Relaxed structures: HoSF

Films of HoSF with (100) faces were cut to different thicknesses. Each has the bulk's composition, and bare surfaces. The in-plane lattice was held at the bulk's, and all atoms relaxed.

HoSF (P4/nmm), spin-polarized, relaxed in PBEsol:
{"group": "P4/nmm", "origin": 2, "cell": {"a": 3.737, "c": 6.74}, "sites": [["F", "2a", 0.25, 0.75, 0], ["Ho", "2c", 0.25, 0.25, 0.7725], ["S", "2c", 0.25, 0.25, 0.3575]]}

HoSF (P4/nmm), spin-polarized, relaxed in r2SCAN (doubtful: the run may have ended in a false, metastable or unconverged electronic or spin state):
{"group": "P4/nmm", "origin": 2, "cell": {"a": 3.756, "c": 6.866}, "sites": [["F", "2a", 0.25, 0.75, 0], ["Ho", "2c", 0.25, 0.25, 0.775], ["S", "2c", 0.25, 0.25, 0.3548]]}

The (100) surface of HoSF (P4/nmm), 3.7 Å film, spin-polarized, relaxed in PBEsol:
6
Lattice="3.7366 0 0 0 6.7397 0 0 0 14.8683" pbc="T T F"
S 1.868 3.852 5.966
F 0 0.563 6.678
Ho 0 5.033 7.388
Ho 1.868 1.707 7.481
F 1.868 6.177 8.19
S 0 2.888 8.902

The (100) surface of HoSF (P4/nmm), 3.7 Å film, spin-polarized, relaxed in r2SCAN:
6
Lattice="3.7559 0 0 0 6.8677 0 0 0 14.8683" pbc="T T F"
S 1.878 3.921 5.952
F 0 0.577 6.721
Ho 0 5.108 7.376
Ho 1.878 1.76 7.492
F 1.878 6.291 8.147
S 0 2.947 8.916

The (100) surface of HoSF (P4/nmm), 7.5 Å film, spin-polarized, relaxed in PBEsol:
12
Lattice="3.7366 0 0 0 6.7397 0 0 0 18.605" pbc="T T F"
F 0 0.883 5.712
S 1.868 4.075 6.174
Ho 1.868 1.543 6.65
F 1.868 6.398 7.818
Ho 0 4.843 7.931
S 0 2.191 8.55
S 1.868 4.549 10.055
Ho 1.868 1.896 10.674
F 0 0.342 10.787
Ho 0 5.196 11.955
S 0 2.664 12.431
F 1.868 5.857 12.893
